Crystal record: Ge6S2Se3Te (C2/m)

This crystal was modelled from Pb6S2Se3Te (C2/m) by replacing Pb by Ge.

We optimised the atoms and lattice with plane-wave PBEsol in our DFT code, keeping the symmetry. For comparison we relaxed it with the machine-learned potential PET-OMat-S.

Computing times, on virtual CPUs of a shared AMD EPYC server
Method | k-points | One run
PBEsol (our DFT code) | 7×4×7 | 78 s on 1 CPU
r2SCAN (GPAW) | 7×4×7 | not given
HISS+SOC (our DFT code) | 4×2×4 | 5.7 min on 8 CPUs
HSE06 (VASP) | 4×2×4 | not given
PET-OMat-S | n/a | under 1 s on 1 CPU
One run is the wall time to compute the 12-atom cell from scratch, at fixed geometry with those k-points, plus any analysis of its bands, orbitals and charges, which differs between methods.

A machine-learned potential finds that this structure, once disturbed, distorts and gains at least 14 meV per atom. The formation energy's elemental references include the S8 molecule.

The crystal is monoclinic (C2/m). Its primitive cell in fractional coordinates:
a, b, c = 3.918, 7.948, 8.797 Å; α, β, γ = 102.65°, 102.87°, 90°
S 0.3286 0.6745 0.6571
S 0.6714 0.3255 0.3429
Se 0 0.5 0
Se 0.3378 0.1764 0.6755
Se 0.6622 0.8236 0.3245
Te 0 0 0
Ge 0.1704 0.5952 0.3408
Ge 0.8296 0.4048 0.6592
Ge 0.1721 0.1151 0.3442
Ge 0.8279 0.8849 0.6558
Ge 0.499 0.7352 0.9979
Ge 0.501 0.2648 0.0021

Property | Method and value
Formation energy (eV/atom) | PBEsol gives −0.206, PET-OMat-S gives −0.174
Volume per atom (Å³) | PBEsol gives 21.68, PET-OMat-S gives 23.53
Bulk modulus (GPa) | PBEsol gives 48, PET-OMat-S gives 33
Shear modulus (GPa) | PBEsol gives 37, PET-OMat-S gives 22
Debye temperature from elasticity (K) | PBEsol gives 307, PET-OMat-S gives 240
Highest TO phonon at Γ (cm⁻¹) | PBEsol gives 214, PET-OMat-S gives 231

It has no band gap in PBEsol.

The polar vibrations of monochalcogenides of Ge, Sn or Pb are sensitive to the pseudopotential, the basis and, with a narrow gap or none, the k-mesh. Under one functional, two programs can differ on them by tens of cm⁻¹, and even on whether the cell is stable, so a difference between methods needn't come from the functional. At 0 K, PBEsol finds it unstable, with imaginary vibration at the zone centre (down to 72i cm⁻¹).